Relaxed structures: MgRh5Zn4

Films of MgRh5Zn4 with (110) faces were cut to different thicknesses. Each has the bulk's composition, and bare surfaces. The in-plane lattice was held at the bulk's, and all atoms relaxed.

The (110) surface of MgRh5Zn4 (P4/mmm), 4.2 Å film, relaxed in r2SCAN:
20
Lattice="15.0107 0 0 0 4.2541 0 0 0 15.1171" pbc="T T F"
Mg 0 2.127 6.277
Zn 3.15 2.127 6.279
Zn 6.036 2.127 6.341
Zn 8.974 2.127 6.341
Zn 11.861 2.127 6.279
Rh 1.709 0 6.741
Rh 4.561 0 6.656
Rh 7.505 0 6.673
Rh 10.449 0 6.656
Rh 13.302 0 6.741
Rh 1.709 2.127 8.376
Rh 7.505 2.127 8.444
Rh 13.302 2.127 8.376
Rh 4.561 2.127 8.461
Rh 10.449 2.127 8.461
Mg 0 0 8.84
Zn 3.15 0 8.838
Zn 6.036 0 8.776
Zn 8.974 0 8.776
Zn 11.861 0 8.838

The (110) surface of MgRh5Zn4 (P4/mmm), 4.2 Å film, relaxed in PBEsol:
20
Lattice="14.9654 0 0 0 4.2364 0 0 0 15.1171" pbc="T T F"
Zn 3.18 2.118 6.23
Zn 11.785 2.118 6.23
Mg 0 2.118 6.27
Zn 6.036 2.118 6.288
Zn 8.93 2.118 6.288
Rh 4.58 0 6.688
Rh 7.483 0 6.71
Rh 10.386 0 6.688
Rh 1.763 0 6.778
Rh 13.202 0 6.778
Rh 1.763 2.118 8.339
Rh 13.202 2.118 8.339
Rh 4.58 2.118 8.43
Rh 7.483 2.118 8.407
Rh 10.386 2.118 8.43
Mg 0 0 8.847
Zn 6.036 0 8.829
Zn 8.93 0 8.829
Zn 3.18 0 8.887
Zn 11.785 0 8.887

The (110) surface of MgRh5Zn4 (P4/mmm), 6.4 Å film, relaxed in r2SCAN:
30
Lattice="15.0107 0 0 0 4.2541 0 0 0 17.2343" pbc="T T F"
Mg 0 2.127 6.344
Zn 6.038 2.127 6.444
Zn 8.973 2.127 6.444
Zn 3.083 2.127 6.479
Zn 11.927 2.127 6.479
Rh 1.654 0 6.57
Rh 4.55 0 6.58
Rh 7.505 0 6.579
Rh 10.461 0 6.58
Rh 13.357 0 6.57
Mg 0 0 8.617
Zn 3.065 0 8.617
Zn 6.03 0 8.617
Zn 8.98 0 8.617
Zn 11.946 0 8.617
Rh 1.556 2.127 8.617
Rh 4.563 2.127 8.617
Rh 7.505 2.127 8.617
Rh 10.447 2.127 8.617
Rh 13.455 2.127 8.617
Rh 1.654 0 10.664
Rh 4.55 0 10.655
Rh 7.505 0 10.655
Rh 10.461 0 10.655
Rh 13.357 0 10.664
Zn 3.083 2.127 10.755
Zn 6.038 2.127 10.791
Zn 8.973 2.127 10.791
Zn 11.927 2.127 10.755
Mg 0 2.127 10.891

The (110) surface of MgRh5Zn4 (P4/mmm), 6.4 Å film, relaxed in PBEsol:
30
Lattice="14.9654 0 0 0 4.2364 0 0 0 17.2343" pbc="T T F"
Mg 0 2.118 6.328
Zn 6.022 2.118 6.436
Zn 8.943 2.118 6.436
Zn 3.083 2.118 6.475
Zn 11.882 2.118 6.475
Rh 1.66 0 6.587
Rh 4.543 0 6.59
Rh 7.483 0 6.591
Rh 10.422 0 6.59
Rh 13.305 0 6.587
Mg 0 0 8.617
Zn 3.067 0 8.617
Zn 6.015 0 8.617
Zn 8.95 0 8.617
Zn 11.898 0 8.617
Rh 1.563 2.118 8.617
Rh 4.56 2.118 8.617
Rh 7.483 2.118 8.617
Rh 10.405 2.118 8.617
Rh 13.402 2.118 8.617
Rh 1.66 0 10.647
Rh 4.543 0 10.644
Rh 7.483 0 10.643
Rh 10.422 0 10.644
Rh 13.305 0 10.647
Zn 3.083 2.118 10.759
Zn 6.022 2.118 10.798
Zn 8.943 2.118 10.798
Zn 11.882 2.118 10.759
Mg 0 2.118 10.906

The (110) surface of MgRh5Zn4 (P4/mmm), 8.5 Å film, relaxed in r2SCAN:
40
Lattice="15.0107 0 0 0 4.2541 0 0 0 19.3514" pbc="T T F"
Mg 0 2.127 6.283
Zn 3.09 2.127 6.428
Zn 6.025 2.127 6.444
Zn 8.986 2.127 6.444
Zn 11.92 2.127 6.428
Rh 1.667 0 6.57
Rh 4.54 0 6.612
Rh 7.505 0 6.612
Rh 10.471 0 6.612
Rh 13.344 0 6.57
Rh 1.567 2.127 8.545
Rh 13.444 2.127 8.545
Mg 0 0 8.622
Rh 4.536 2.127 8.592
Rh 7.505 2.127 8.592
Rh 10.475 2.127 8.592
Zn 3.034 0 8.687
Zn 6.02 0 8.669
Zn 8.99 0 8.669
Zn 11.976 0 8.687
Mg 0 2.127 10.73
Zn 3.034 2.127 10.665
Zn 6.02 2.127 10.682
Zn 8.99 2.127 10.682
Zn 11.976 2.127 10.665
Rh 1.567 0 10.806
Rh 4.536 0 10.76
Rh 7.505 0 10.759
Rh 10.475 0 10.76
Rh 13.444 0 10.806
Rh 4.54 2.127 12.739
Rh 7.505 2.127 12.74
Rh 10.471 2.127 12.739
Rh 1.667 2.127 12.782
Rh 13.344 2.127 12.782
Zn 3.09 0 12.924
Zn 6.025 0 12.907
Zn 8.986 0 12.907
Zn 11.92 0 12.924
Mg 0 0 13.069

The (110) surface of MgRh5Zn4 (P4/mmm), 8.5 Å film, relaxed in PBEsol:
40
Lattice="14.9654 0 0 0 4.2364 0 0 0 19.3514" pbc="T T F"
Mg 0 2.118 6.248
Zn 3.096 2.118 6.398
Zn 6.011 2.118 6.416
Zn 8.955 2.118 6.416
Zn 11.87 2.118 6.398
Rh 1.679 0 6.613
Rh 4.532 0 6.648
Rh 7.483 0 6.641
Rh 10.434 0 6.648
Rh 13.286 0 6.613
Rh 1.573 2.118 8.511
Rh 13.393 2.118 8.511
Rh 4.531 2.118 8.569
Rh 7.483 2.118 8.566
Rh 10.435 2.118 8.569
Mg 0 0 8.652
Zn 3.033 0 8.724
Zn 6.009 0 8.698
Zn 8.957 0 8.698
Zn 11.933 0 8.724
Zn 3.033 2.118 10.628
Zn 11.933 2.118 10.628
Mg 0 2.118 10.7
Zn 6.009 2.118 10.653
Zn 8.957 2.118 10.653
Rh 1.573 0 10.84
Rh 4.531 0 10.783
Rh 7.483 0 10.786
Rh 10.435 0 10.783
Rh 13.393 0 10.84
Rh 1.679 2.118 12.738
Rh 4.532 2.118 12.704
Rh 7.483 2.118 12.71
Rh 10.434 2.118 12.704
Rh 13.286 2.118 12.738
Zn 6.011 0 12.935
Zn 8.955 0 12.935
Zn 3.096 0 12.953
Zn 11.87 0 12.953
Mg 0 0 13.103
